Relaxed structures: MgAl4

In MgAl4, one Mg atom in 7 was replaced by Zn or Pb. All runs used one cell of 35 atoms, in which the atoms and the lattice relaxed.

Zn substituting for Mg in MgAl4 (P-1), 1 in 7, relaxed in PBEsol (VASP):
{"group": "P-1", "cell": {"a": 8.638, "b": 8.698, "c": 9.149, "alpha": 77.76, "beta": 71.53, "gamma": 67.05}, "sites": [["Al", "2i", 0.017, 0.4375, 0.357], ["Al", "2i", 0.0385, 0.3336, 0.0749], ["Al", "2i", 0.1018, 0.0966, 0.497], ["Al", "2i", 0.1287, 0.9895, 0.2166], ["Al", "2i", 0.1574, 0.8672, 0.9266], ["Al", "2i", 0.1865, 0.7579, 0.6454], ["Al", "2i", 0.246, 0.5239, 0.0686], ["Al", "2i", 0.2767, 0.4197, 0.7796], ["Al", "2i", 0.3045, 0.2966, 0.4985], ["Al", "2i", 0.3263, 0.1888, 0.2178], ["Al", "2i", 0.3874, 0.9549, 0.6399], ["Al", "2i", 0.4146, 0.8438, 0.3609], ["Al", "2i", 0.4424, 0.7244, 0.0693], ["Al", "2i", 0.4683, 0.617, 0.7862], ["Mg", "2i", 0.0697, 0.2167, 0.7843], ["Mg", "2i", 0.2207, 0.6397, 0.3604], ["Mg", "2i", 0.3566, 0.0734, 0.9277], ["Zn", "1h", 0.5, 0.5, 0.5]]}

Pb substituting for Mg in MgAl4 (P-1), 1 in 7, relaxed in PBEsol (VASP):
{"group": "P-1", "cell": {"a": 8.715, "b": 8.752, "c": 9.243, "alpha": 77.95, "beta": 71.97, "gamma": 67.14}, "sites": [["Al", "2i", 0.0128, 0.4396, 0.3546], ["Al", "2i", 0.041, 0.3302, 0.0737], ["Al", "2i", 0.1009, 0.0947, 0.4964], ["Al", "2i", 0.1317, 0.9878, 0.2143], ["Al", "2i", 0.1565, 0.8665, 0.9308], ["Al", "2i", 0.1732, 0.7677, 0.653], ["Al", "2i", 0.242, 0.5269, 0.0718], ["Al", "2i", 0.2629, 0.4178, 0.7973], ["Al", "2i", 0.2941, 0.2876, 0.4991], ["Al", "2i", 0.3238, 0.1931, 0.215], ["Al", "2i", 0.3886, 0.9484, 0.6406], ["Al", "2i", 0.4128, 0.8588, 0.355], ["Al", "2i", 0.445, 0.7233, 0.0749], ["Al", "2i", 0.4663, 0.6199, 0.7999], ["Mg", "2i", 0.0728, 0.211, 0.7857], ["Mg", "2i", 0.2111, 0.6437, 0.3581], ["Mg", "2i", 0.3577, 0.0684, 0.9285], ["Pb", "1h", 0.5, 0.5, 0.5]]}
